Relaxed structures: Pb4SnSe2Te3

In Pb4SnSe2Te3, every Pb atom was replaced by Mg or Cd. Each began in the structure of Pb4SnSe2Te3, and the atoms and the lattice relaxed within its symmetry.

Pb4SnSe2Te3 (R3m), relaxed in HISS:
{"group": "R3m", "cell": {"a": 4.468, "c": 55.402}, "sites": [["Pb", "3a", 0, 0, 0.1986], ["Pb", "3a", 0, 0, 0.3989], ["Pb", "3a", 0, 0, 0.5946], ["Pb", "3a", 0, 0, 0.8028], ["Se", "3a", 0, 0, 0.504], ["Se", "3a", 0, 0, 0.9003], ["Sn", "3a", 0, 0, 0.9971], ["Te", "3a", 0, 0, 0.1037], ["Te", "3a", 0, 0, 0.3], ["Te", "3a", 0, 0, 0.6999]]}

Mg4SnSe2Te3 (R3m), relaxed in HSE06:
{"group": "R3m", "cell": {"a": 4.119, "c": 51.135}, "sites": [["Mg", "3a", 0, 0, 0.1989], ["Mg", "3a", 0, 0, 0.405], ["Mg", "3a", 0, 0, 0.5917], ["Mg", "3a", 0, 0, 0.8061], ["Se", "3a", 0, 0, 0.5024], ["Se", "3a", 0, 0, 0.8953], ["Sn", "3a", 0, 0, 0.9984], ["Te", "3a", 0, 0, 0.1054], ["Te", "3a", 0, 0, 0.2919], ["Te", "3a", 0, 0, 0.7049]]}

Mg4SnSe2Te3 (R3m), relaxed in HISS:
{"group": "R3m", "cell": {"a": 4.118, "c": 51.08}, "sites": [["Mg", "3a", 0, 0, 0.1989], ["Mg", "3a", 0, 0, 0.4049], ["Mg", "3a", 0, 0, 0.5918], ["Mg", "3a", 0, 0, 0.806], ["Se", "3a", 0, 0, 0.5024], ["Se", "3a", 0, 0, 0.8954], ["Sn", "3a", 0, 0, 0.9984], ["Te", "3a", 0, 0, 0.1053], ["Te", "3a", 0, 0, 0.2921], ["Te", "3a", 0, 0, 0.7047]]}

Cd4SnSe2Te3 (R3m), held on the lattice of Pb4SnSe2Te3, relaxed in PBEsol:
{"group": "R3m", "cell": {"a": 4.436, "c": 54.325}, "sites": [["Cd", "3a", 0, 0, 0.1889], ["Cd", "3a", 0, 0, 0.3985], ["Cd", "3a", 0, 0, 0.5857], ["Cd", "3a", 0, 0, 0.7964], ["Se", "3a", 0, 0, 0.5076], ["Se", "3a", 0, 0, 0.9049], ["Sn", "3a", 0, 0, 0.9994], ["Te", "3a", 0, 0, 0.107], ["Te", "3a", 0, 0, 0.303], ["Te", "3a", 0, 0, 0.7085]]}

Cd4SnSe2Te3 (R3m), held on the lattice of Pb4SnSe2Te3, relaxed in HSE06:
{"group": "R3m", "cell": {"a": 4.487, "c": 54.957}, "sites": [["Cd", "3a", 0, 0, 0.1898], ["Cd", "3a", 0, 0, 0.3941], ["Cd", "3a", 0, 0, 0.584], ["Cd", "3a", 0, 0, 0.7959], ["Se", "3a", 0, 0, 0.5116], ["Se", "3a", 0, 0, 0.9057], ["Sn", "3a", 0, 0, 0.9965], ["Te", "3a", 0, 0, 0.1111], ["Te", "3a", 0, 0, 0.3018], ["Te", "3a", 0, 0, 0.7094]]}

Cd4SnSe2Te3 (R3m), held on the lattice of Pb4SnSe2Te3, relaxed in HISS:
{"group": "R3m", "cell": {"a": 4.474, "c": 54.808}, "sites": [["Cd", "3a", 0, 0, 0.1895], ["Cd", "3a", 0, 0, 0.3939], ["Cd", "3a", 0, 0, 0.5831], ["Cd", "3a", 0, 0, 0.796], ["Se", "3a", 0, 0, 0.5122], ["Se", "3a", 0, 0, 0.9057], ["Sn", "3a", 0, 0, 0.996], ["Te", "3a", 0, 0, 0.112], ["Te", "3a", 0, 0, 0.3015], ["Te", "3a", 0, 0, 0.7099]]}
